Relaxed structures from a DFT study of Ag on Al's site in AlN (P63mc)

They can include metastable forms and reference structures, such as a clean host or a free molecule. Learned potentials proposed many of the starting structures, and made any amorphous part.

A periodic cell (32 Al and 32 N atoms), relaxed in DD-RSH-CAM:
64
Lattice="7.7677 2.6908 -4.9791 -1.5535 8.0724 -4.9791 7.7677 2.6908 4.9791" pbc="T T T"
N 4.661 9.866 -8.05
N 7.768 9.866 -8.05
Al 3.107 8.969 -7.46
Al 6.214 8.969 -7.46
N 4.661 6.279 -5.56
N 7.768 6.279 -5.56
N 3.107 8.969 -5.56
N 6.214 8.969 -5.56
N 9.321 8.969 -5.56
N 10.875 11.66 -5.56
Al 4.661 4.485 -4.971
Al 7.768 4.485 -4.971
Al 0 7.175 -4.971
Al 3.107 7.175 -4.971
Al 6.214 7.176 -4.971
Al 9.321 7.176 -4.971
Al 4.661 9.866 -4.971
Al 7.768 9.866 -4.971
Al 10.875 9.866 -4.971
Al 12.428 12.557 -4.971
N 1.554 4.485 -3.071
N 4.661 4.485 -3.071
N 7.768 4.485 -3.071
N 10.875 4.485 -3.071
N 3.107 7.175 -3.071
N 6.214 7.176 -3.071
N 9.321 7.176 -3.071
N 12.428 7.176 -3.071
N 4.661 9.866 -3.071
N 7.768 9.866 -3.071
N 10.875 9.866 -3.071
N 13.982 9.866 -3.071
Al 0 3.588 -2.481
Al 3.107 3.588 -2.481
Al 6.214 3.588 -2.481
Al 9.321 3.588 -2.481
Al 1.554 6.279 -2.481
Al 4.661 6.279 -2.481
Al 7.768 6.279 -2.481
Al 10.875 6.279 -2.481
Al 3.107 8.969 -2.481
Al 6.214 8.969 -2.481
Al 9.321 8.969 -2.481
Al 12.428 8.969 -2.481
N 1.554 0.897 -0.581
N 3.107 3.588 -0.581
N 6.214 3.588 -0.581
N 9.321 3.588 -0.581
N 4.661 6.279 -0.581
N 7.768 6.279 -0.581
N 10.875 6.279 -0.581
N 13.982 6.279 -0.581
N 6.214 8.969 -0.581
N 9.321 8.969 -0.581
Al 3.107 1.794 0.008
Al 4.661 4.485 0.008
Al 7.768 4.485 0.008
Al 10.875 4.485 0.008
Al 6.214 7.176 0.008
Al 9.321 7.175 0.008
N 7.768 4.485 1.908
N 10.875 4.485 1.909
Al 6.214 3.588 2.498
Al 9.321 3.588 2.498

A periodic cell (1 Ag, 31 Al and 32 N atoms, charge +4), relaxed in DD-RSH-CAM:
64
Lattice="7.7677 2.6908 -4.9791 -1.5535 8.0724 -4.9791 7.7677 2.6908 4.9791" pbc="T T T"
N 4.62 9.88 -7.988
N 7.759 9.87 -7.991
Al 6.192 8.955 -7.404
N 7.694 6.417 -5.664
N 4.606 6.334 -5.551
N 9.327 8.935 -5.558
N 6.186 8.988 -5.562
N 10.897 11.663 -5.555
N 3.088 8.976 -5.547
Al 9.238 7.148 -4.96
Al 6.182 7.211 -4.971
Al 7.774 9.742 -4.998
Al 4.655 9.776 -4.965
Al 3.051 7.22 -4.94
Al 10.815 9.843 -4.945
Al 4.343 4.71 -4.815
Al 12.428 12.198 -4.785
Ag 7.142 4.667 -4.576
N 1.546 4.503 -3.09
N 3.089 7.193 -3.06
N 6.193 7.2 -3.068
N 9.289 7.176 -3.067
N 12.364 7.219 -3.082
N 4.648 9.876 -3.065
N 7.739 9.851 -3.107
N 10.836 9.883 -3.061
N 13.924 9.901 -3.089
N 4.644 4.49 -3.017
N 10.855 4.489 -3.007
Al 3.033 3.571 -2.456
N 7.727 4.449 -2.465
Al 4.651 6.337 -2.46
Al 10.842 6.322 -2.471
Al 3.127 8.97 -2.457
Al 6.202 8.993 -2.489
Al 9.288 8.978 -2.495
Al 12.394 8.998 -2.472
Al 9.344 3.562 -2.353
Al 1.584 6.257 -2.439
Al 7.744 6.352 -2.423
Al 10.797 11.642 -2.449
Al 6.12 3.545 -2.3
N 1.78 0.948 -0.634
N 3.038 3.582 -0.573
N 4.61 6.312 -0.588
N 10.885 6.302 -0.584
N 7.745 6.4 -0.558
N 6.199 8.956 -0.567
N 9.318 8.966 -0.58
N 6.08 3.56 -0.368
N 9.39 3.561 -0.392
Al 7.731 4.563 -0.311
Al 10.98 4.544 -0.007
Al 4.508 4.575 -0.002
Al 6.163 7.117 0.028
Al 9.307 7.155 0.023
Al 3.346 1.948 0.157
Al 7.769 9.449 0.201
Al 9.288 3.605 1.658
N 7.745 4.565 1.719
Al 6.191 3.636 1.757
N 10.874 4.512 1.883
Al 7.727 6.295 2.45
N 8.468 3.527 4.064

A periodic cell (1 Ag, 31 Al and 32 N atoms, charge +3, atomic moments summing to 0.7 μB), relaxed in DD-RSH-CAM:
64
Lattice="7.7677 2.6908 -4.9791 -1.5535 8.0724 -4.9791 7.7677 2.6908 4.9791" pbc="T T T"
N 4.611 9.877 -7.984
N 7.75 9.839 -7.938
Al 6.19 8.948 -7.391
Al 3.017 8.958 -7.424
N 7.689 6.452 -5.678
N 4.606 6.319 -5.551
N 9.325 8.95 -5.546
N 3.082 8.972 -5.544
N 6.172 8.982 -5.546
N 10.892 11.667 -5.542
Al 6.178 7.198 -4.958
Al 9.237 7.16 -4.966
Al 4.642 9.784 -4.973
Al 7.761 9.78 -4.997
Al 3.043 7.212 -4.943
Al 10.813 9.848 -4.938
Al 4.334 4.702 -4.802
Al 0.012 6.902 -4.781
Al 12.431 12.205 -4.781
Ag 7.4 4.57 -4.711
N 1.54 4.496 -3.089
N 3.078 7.197 -3.058
N 6.178 7.207 -3.062
N 9.28 7.175 -3.072
N 12.347 7.219 -3.093
N 4.639 9.883 -3.067
N 7.733 9.86 -3.11
N 10.826 9.883 -3.052
N 13.905 9.903 -3.093
N 4.62 4.492 -3.011
N 10.861 4.498 -2.979
N 7.717 4.45 -2.547
Al 4.64 6.339 -2.458
Al 10.834 6.318 -2.464
Al 6.199 9.007 -2.477
Al 9.274 8.973 -2.483
Al 12.384 8.994 -2.475
Al 3.022 3.563 -2.448
Al 9.331 3.559 -2.358
Al 1.568 6.253 -2.433
Al 7.728 6.337 -2.448
Al 3.119 8.979 -2.447
Al 6.122 3.562 -2.341
N 3.028 3.568 -0.568
N 4.609 6.317 -0.585
N 10.877 6.3 -0.577
N 7.736 6.394 -0.589
N 9.315 8.945 -0.57
N 6.209 8.979 -0.555
N 6.074 3.561 -0.403
N 9.366 3.569 -0.423
N 1.848 0.68 -0.321
Al 7.727 4.566 -0.286
Al 10.94 4.528 -0.002
Al 4.499 4.564 -0.019
Al 6.174 7.137 0.02
Al 9.284 7.161 0.019
Al 3.281 1.904 0.158
N 7.693 4.605 1.638
Al 6.173 3.642 1.748
Al 9.23 3.64 1.829
N 10.86 4.51 1.879
Al 7.711 6.302 2.443
N 8.816 3.642 3.824

A periodic cell (1 Ag, 31 Al and 32 N atoms, charge +2), relaxed in DD-RSH-CAM:
64
Lattice="7.7677 2.6908 -4.9791 -1.5535 8.0724 -4.9791 7.7677 2.6908 4.9791" pbc="T T T"
N 7.77 9.847 -8.029
N 4.656 9.876 -8.042
Al 3.101 8.968 -7.45
Al 6.207 8.974 -7.448
N 4.621 6.301 -5.557
N 7.678 6.472 -5.607
N 3.141 8.98 -5.558
N 6.2 8.99 -5.555
N 9.309 8.97 -5.559
N 10.867 11.669 -5.558
Ag 7.831 4.446 -5.108
Al 3.075 7.194 -4.963
Al 4.662 9.885 -4.968
Al 7.757 9.859 -4.967
Al 4.552 4.55 -4.93
Al 0.028 7.094 -4.928
Al 6.103 7.235 -4.929
Al 9.357 7.201 -4.93
Al 10.867 9.87 -4.949
Al 12.423 12.514 -4.93
N 1.536 4.478 -3.068
N 4.633 4.498 -3.052
N 10.893 4.492 -3.05
N 3.092 7.184 -3.066
N 6.189 7.192 -3.052
N 9.31 7.174 -3.063
N 12.398 7.196 -3.089
N 4.658 9.884 -3.068
N 7.763 9.863 -3.07
N 10.858 9.875 -3.062
N 13.949 9.882 -3.089
N 7.797 4.468 -2.992
Al 9.397 3.544 -2.464
Al 3.082 3.581 -2.468
Al 6.145 3.566 -2.466
Al 1.557 6.268 -2.475
Al 4.635 6.292 -2.462
Al 7.752 6.349 -2.466
Al 10.867 6.282 -2.469
Al 3.118 8.971 -2.474
Al 6.208 8.994 -2.468
Al 9.319 8.974 -2.471
Al 12.405 8.982 -2.479
N 1.781 0.766 -0.579
N 3.087 3.581 -0.572
N 6.203 3.61 -0.576
N 9.32 3.588 -0.573
N 4.636 6.292 -0.579
N 7.743 6.276 -0.576
N 10.848 6.28 -0.576
N 13.767 6.26 -0.628
N 9.328 8.935 -0.579
N 6.209 8.99 -0.572
Al 4.634 4.511 -0.001
Al 7.769 4.483 0.013
Al 10.875 4.496 0.012
Al 6.178 7.185 -0.001
Al 9.305 7.165 0.011
Al 3.191 1.81 0.051
N 10.875 4.49 1.909
N 7.766 4.485 1.976
Al 6.16 3.602 2.428
Al 7.729 6.317 2.428
Al 9.36 3.566 2.467

A periodic cell (1 Ag, 31 Al and 32 N atoms, charge +1, atomic moments summing to 2.2 μB), relaxed in DD-RSH-CAM:
64
Lattice="7.7677 2.6908 -4.9791 -1.5535 8.0724 -4.9791 7.7677 2.6908 4.9791" pbc="T T T"
N 4.658 9.867 -8.047
N 7.773 9.86 -8.044
Al 3.104 8.964 -7.461
Al 6.212 8.973 -7.457
N 7.763 6.531 -5.652
N 4.656 6.28 -5.56
N 3.127 8.967 -5.567
N 6.211 8.989 -5.566
N 9.332 8.98 -5.567
N 10.87 11.644 -5.568
Ag 7.765 4.485 -4.983
Al 3.1 7.179 -4.972
Al 6.159 7.221 -4.95
Al 9.368 7.214 -4.95
Al 4.665 9.866 -4.974
Al 7.773 9.854 -4.974
Al 10.874 9.866 -4.967
Al 12.418 12.496 -4.95
Al 4.594 4.508 -4.95
N 1.561 4.488 -3.087
N 4.654 4.485 -3.064
N 10.882 4.482 -3.065
N 3.108 7.174 -3.079
N 6.21 7.18 -3.065
N 9.319 7.177 -3.068
N 12.408 7.185 -3.084
N 4.661 9.857 -3.087
N 7.766 9.852 -3.085
N 10.871 9.867 -3.072
N 13.963 9.878 -3.084
N 7.768 4.484 -2.835
Al 3.098 3.584 -2.482
Al 1.567 6.273 -2.482
Al 4.656 6.281 -2.479
Al 10.87 6.277 -2.478
Al 3.118 8.959 -2.483
Al 6.212 8.977 -2.482
Al 9.323 8.973 -2.482
Al 12.422 8.972 -2.483
Al 6.168 3.564 -2.444
Al 9.368 3.56 -2.441
Al 7.765 6.33 -2.444
N 1.773 0.77 -0.674
N 13.76 6.155 -0.673
N 3.107 3.588 -0.582
N 6.197 3.588 -0.557
N 9.334 3.58 -0.554
N 4.653 6.282 -0.587
N 7.758 6.293 -0.557
N 10.855 6.271 -0.587
N 6.214 8.969 -0.582
N 9.333 8.952 -0.587
Al 3.172 1.815 0.029
Al 4.651 4.5 0.006
Al 7.767 4.484 -0.009
Al 10.888 4.486 0.004
Al 6.195 7.176 0.006
Al 9.323 7.17 0.005
Al 7.781 9.799 0.029
N 7.764 4.487 1.916
N 10.886 4.492 1.894
Al 6.189 3.58 2.421
Al 9.339 3.577 2.418
Al 7.762 6.303 2.421

A periodic cell (1 Ag, 31 Al and 32 N atoms, atomic moments summing to 1.5 μB), relaxed in DD-RSH-CAM:
64
Lattice="7.7677 2.6908 -4.9791 -1.5535 8.0724 -4.9791 7.7677 2.6908 4.9791" pbc="T T T"
N 4.658 9.873 -8.05
N 7.772 9.853 -8.048
Al 3.104 8.969 -7.455
Al 6.211 8.974 -7.46
N 4.646 6.286 -5.56
N 7.731 6.526 -5.631
N 3.161 8.975 -5.563
N 6.207 8.999 -5.568
N 9.335 8.975 -5.57
N 10.876 11.644 -5.569
Al 4.596 4.507 -4.955
Ag 7.818 4.462 -5.019
Al 0.041 7.145 -4.974
Al 3.09 7.184 -4.982
Al 6.161 7.221 -4.956
Al 9.344 7.195 -4.959
Al 4.672 9.877 -4.967
Al 7.774 9.856 -4.982
Al 10.872 9.867 -4.967
Al 12.423 12.525 -4.958
N 1.553 4.48 -3.075
N 4.641 4.492 -3.061
N 10.89 4.485 -3.071
N 3.103 7.176 -3.082
N 6.199 7.188 -3.062
N 9.313 7.174 -3.072
N 12.408 7.19 -3.084
N 7.766 9.844 -3.099
N 4.663 9.868 -3.076
N 10.867 9.87 -3.071
N 13.959 9.875 -3.085
N 7.754 4.493 -2.836
Al 3.094 3.576 -2.478
Al 6.167 3.575 -2.452
Al 9.359 3.567 -2.473
Al 1.56 6.271 -2.485
Al 4.65 6.285 -2.479
Al 10.867 6.276 -2.482
Al 3.117 8.964 -2.485
Al 6.215 8.984 -2.477
Al 9.318 8.971 -2.475
Al 12.417 8.975 -2.479
Al 7.755 6.327 -2.45
N 1.813 0.743 -0.671
N 13.752 6.185 -0.655
N 3.104 3.578 -0.581
N 6.197 3.595 -0.558
N 9.332 3.58 -0.575
N 4.651 6.282 -0.585
N 7.753 6.291 -0.556
N 10.849 6.269 -0.59
N 9.343 8.916 -0.584
N 6.22 8.975 -0.579
Al 3.151 1.771 0.003
Al 4.644 4.495 0.007
Al 7.771 4.484 0
Al 10.886 4.483 -0.004
Al 6.195 7.183 0.007
Al 9.32 7.157 0.013
N 7.777 4.479 1.921
N 10.892 4.493 1.88
Al 6.193 3.592 2.453
Al 9.365 3.561 2.482
Al 7.752 6.295 2.457

A periodic cell (1 Ag, 31 Al and 32 N atoms, charge -1, atomic moments summing to 0.8 μB), relaxed in DD-RSH-CAM:
64
Lattice="7.7677 2.6908 -4.9791 -1.5535 8.0724 -4.9791 7.7677 2.6908 4.9791" pbc="T T T"
N 4.656 9.864 -8.053
N 7.775 9.851 -8.043
Al 3.106 8.97 -7.451
Al 6.21 8.969 -7.458
N 4.651 6.283 -5.561
N 7.755 6.564 -5.637
N 3.153 8.978 -5.56
N 6.198 9.015 -5.569
N 9.354 8.992 -5.562
N 10.87 11.619 -5.562
Ag 7.777 4.482 -4.981
Al 0.024 7.154 -4.973
Al 3.096 7.181 -4.983
Al 6.2 7.213 -4.981
Al 9.317 7.197 -4.978
Al 4.669 9.881 -4.968
Al 7.777 9.85 -4.981
Al 10.879 9.864 -4.964
Al 12.407 12.55 -4.979
N 1.558 4.483 -3.085
N 4.647 4.488 -3.072
N 10.892 4.485 -3.065
N 3.103 7.177 -3.083
N 6.204 7.185 -3.071
N 9.322 7.181 -3.073
N 12.41 7.191 -3.094
N 7.768 9.848 -3.094
N 4.664 9.862 -3.086
N 10.87 9.868 -3.064
N 13.959 9.873 -3.094
N 7.774 4.483 -2.822
Al -0.01 3.614 -2.477
Al 3.097 3.582 -2.484
Al 6.178 3.571 -2.468
Al 9.361 3.564 -2.461
Al 1.563 6.266 -2.474
Al 4.655 6.281 -2.493
Al 7.764 6.318 -2.468
Al 10.873 6.281 -2.479
Al 3.122 8.966 -2.475
Al 6.213 8.98 -2.484
Al 9.319 8.97 -2.472
Al 12.425 8.971 -2.478
N 1.806 0.749 -0.659
N 13.727 6.144 -0.662
N 3.105 3.586 -0.586
N 6.195 3.596 -0.567
N 9.336 3.578 -0.563
N 4.656 6.28 -0.596
N 7.75 6.29 -0.567
N 10.826 6.268 -0.59
N 9.336 8.923 -0.58
N 6.214 8.97 -0.586
Al 3.136 1.782 0.006
Al 4.646 4.494 0.002
Al 7.768 4.484 0.003
Al 10.893 4.483 -0.002
Al 6.198 7.183 0.001
Al 9.312 7.159 0.011
Al 12.39 7.166 -0.003
N 7.768 4.484 1.92
N 10.89 4.492 1.886
Al 6.185 3.582 2.502
Al 9.348 3.571 2.495

A periodic cell (1 Ag, 31 Al and 32 N atoms, charge -2), relaxed in DD-RSH-CAM:
64
Lattice="7.7677 2.6908 -4.9791 -1.5535 8.0724 -4.9791 7.7677 2.6908 4.9791" pbc="T T T"
N 4.646 9.863 -8.06
N 7.767 9.854 -8.055
Al 3.095 8.972 -7.454
Al 6.202 8.971 -7.463
N 7.745 6.564 -5.687
N 4.642 6.277 -5.562
N 3.142 8.966 -5.563
N 6.189 9.011 -5.574
N 9.349 8.98 -5.567
N 10.868 11.611 -5.565
Al 3.09 7.176 -4.985
Al 6.208 7.196 -4.993
Al 9.291 7.175 -4.989
Al 7.774 9.839 -4.98
Al 4.654 9.869 -4.965
Al 10.87 9.855 -4.97
Al 12.403 12.566 -4.992
Ag 7.767 4.473 -4.871
N 1.562 4.483 -3.088
N 4.646 4.481 -3.077
N 10.878 4.473 -3.073
N 3.095 7.169 -3.084
N 6.204 7.173 -3.077
N 9.307 7.173 -3.078
N 12.387 7.193 -3.096
N 4.656 9.845 -3.09
N 7.756 9.83 -3.1
N 10.859 9.867 -3.069
N 13.936 9.877 -3.096
N 7.761 4.475 -2.636
Al 3.095 3.58 -2.487
Al 1.548 6.262 -2.479
Al 4.654 6.273 -2.501
Al 10.858 6.27 -2.483
Al 3.112 8.964 -2.478
Al 6.204 8.968 -2.491
Al 9.307 8.963 -2.477
Al 12.413 8.967 -2.479
Al 6.193 3.577 -2.448
Al 9.327 3.573 -2.442
Al 7.758 6.282 -2.447
N 1.802 0.741 -0.713
N 13.715 6.138 -0.709
N 3.09 3.58 -0.59
N 4.651 6.274 -0.602
N 10.816 6.263 -0.594
N 9.335 8.924 -0.586
N 6.202 8.971 -0.593
N 6.145 3.569 -0.542
N 9.366 3.551 -0.539
N 7.741 6.331 -0.542
Al 7.758 4.479 -0.107
Al 3.107 1.768 -0.011
Al 4.625 4.485 0.008
Al 10.893 4.476 0.001
Al 6.189 7.19 0.008
Al 9.306 7.164 0.016
Al 12.4 7.152 -0.014
Al 7.781 9.86 -0.013
N 7.757 4.482 1.847
N 10.888 4.496 1.88
Al 6.194 3.586 2.473
Al 9.32 3.575 2.467
Al 7.749 6.283 2.474

A periodic cell (1 Ag, 31 Al and 32 N atoms, charge -4), relaxed in DD-RSH-CAM:
64
Lattice="7.7677 2.6908 -4.9791 -1.5535 8.0724 -4.9791 7.7677 2.6908 4.9791" pbc="T T T"
N 4.678 9.826 -8.021
N 7.774 9.82 -8.038
Al 6.289 8.843 -7.356
Al 3.119 8.964 -7.42
N 7.735 7.184 -6.147
N 4.649 6.283 -5.567
N 3.093 8.957 -5.527
N 9.395 8.997 -5.48
N 6.131 9.055 -5.484
N 10.908 11.627 -5.54
Al 4.695 4.471 -4.984
Al 6.316 7.099 -4.97
Al 9.164 7.075 -4.973
Al 0.012 7.161 -4.971
Al 12.443 12.568 -4.953
Ag 7.758 4.746 -4.925
Al 3.09 7.164 -4.946
Al 7.778 9.807 -4.947
Al 4.605 9.868 -4.918
Al 10.89 9.866 -4.94
N 1.642 4.452 -3.214
N 13.861 9.846 -3.221
N 4.67 4.46 -3.071
N 10.868 4.456 -3.057
N 3.057 7.135 -3.05
N 12.387 7.181 -3.083
N 7.753 9.834 -3.068
N 4.623 9.851 -3.051
N 6.148 7.213 -3.025
N 9.352 7.209 -3.023
N 10.865 9.88 -3.043
Al 7.755 6.199 -2.661
Al 3.101 3.571 -2.5
Al 4.633 6.264 -2.499
Al 10.864 6.263 -2.477
Al 3.1 8.933 -2.454
Al 6.188 8.981 -2.481
Al 9.314 8.974 -2.471
Al 12.408 8.961 -2.486
Al 6.184 3.521 -2.396
Al 9.354 3.512 -2.392
Al 1.467 6.133 -2.378
N 7.769 4.37 -2.345
N 1.721 0.753 -0.69
N 13.799 6.153 -0.684
N 3.053 3.579 -0.603
N 10.88 6.246 -0.6
N 4.63 6.258 -0.616
N 7.755 6.347 -0.585
N 6.211 8.986 -0.595
N 9.339 8.952 -0.59
N 6.063 3.546 -0.501
N 9.438 3.515 -0.492
Al 7.758 4.459 -0.293
Al 6.185 7.18 -0.084
Al 9.336 7.161 -0.079
Al 3.04 1.776 0.003
Al 4.578 4.485 0.018
Al 10.923 4.467 0.028
N 7.756 4.475 1.806
N 10.907 4.477 1.908
Al 7.75 6.323 2.251
Al 6.207 3.594 2.473
Al 9.303 3.582 2.466

A periodic cell (1 Ag, 31 Al and 32 N atoms, charge -3, atomic moments summing to 0.5 μB), relaxed in DD-RSH-CAM:
64
Lattice="7.7677 2.6908 -4.9791 -1.5535 8.0724 -4.9791 7.7677 2.6908 4.9791" pbc="T T T"
N 7.778 9.84 -8.04
N 4.643 9.855 -8.05
Al 6.205 8.963 -7.456
Al 3.089 8.969 -7.444
N 7.741 6.592 -5.745
N 4.631 6.285 -5.568
N 3.125 8.961 -5.554
N 6.184 9.004 -5.568
N 9.361 8.961 -5.554
N 10.892 11.614 -5.555
Al 9.279 7.144 -4.983
Al -0.003 7.192 -4.983
Al 3.083 7.178 -4.977
Al 6.213 7.173 -4.992
Al 7.783 9.82 -4.977
Al 4.642 9.858 -4.966
Al 10.873 9.857 -4.967
Al 12.424 12.591 -4.984
Ag 7.751 4.491 -4.856
N 1.574 4.481 -3.101
N 4.642 4.481 -3.074
N 10.893 4.472 -3.061
N 3.098 7.169 -3.077
N 6.198 7.178 -3.074
N 9.313 7.18 -3.069
N 12.379 7.204 -3.106
N 4.662 9.836 -3.099
N 7.755 9.82 -3.102
N 10.851 9.87 -3.068
N 13.92 9.878 -3.109
Al 3.093 3.579 -2.488
Al 6.193 3.574 -2.45
Al 1.554 6.246 -2.465
Al 4.656 6.271 -2.499
Al 7.759 6.281 -2.457
Al 10.864 6.272 -2.477
Al 3.125 8.967 -2.465
Al 6.204 8.97 -2.488
Al 9.304 8.969 -2.465
Al 12.404 8.972 -2.483
Al 9.342 3.564 -2.436
N 7.77 4.467 -2.355
N 1.804 0.739 -0.756
N 13.698 6.134 -0.757
N 3.08 3.577 -0.595
N 4.65 6.273 -0.604
N 10.822 6.27 -0.59
N 9.328 8.94 -0.576
N 6.2 8.982 -0.595
N 6.1 3.542 -0.529
N 9.423 3.518 -0.519
N 7.741 6.382 -0.532
Al 7.762 4.476 -0.246
Al 3.078 1.771 -0.004
Al 4.612 4.481 0.002
Al 10.913 4.477 0.002
Al 6.184 7.202 0
Al 9.31 7.178 0.01
Al 12.422 7.161 -0.013
N 7.755 4.481 1.797
N 10.898 4.502 1.877
Al 6.195 3.589 2.43
Al 9.315 3.58 2.427
Al 7.747 6.281 2.425
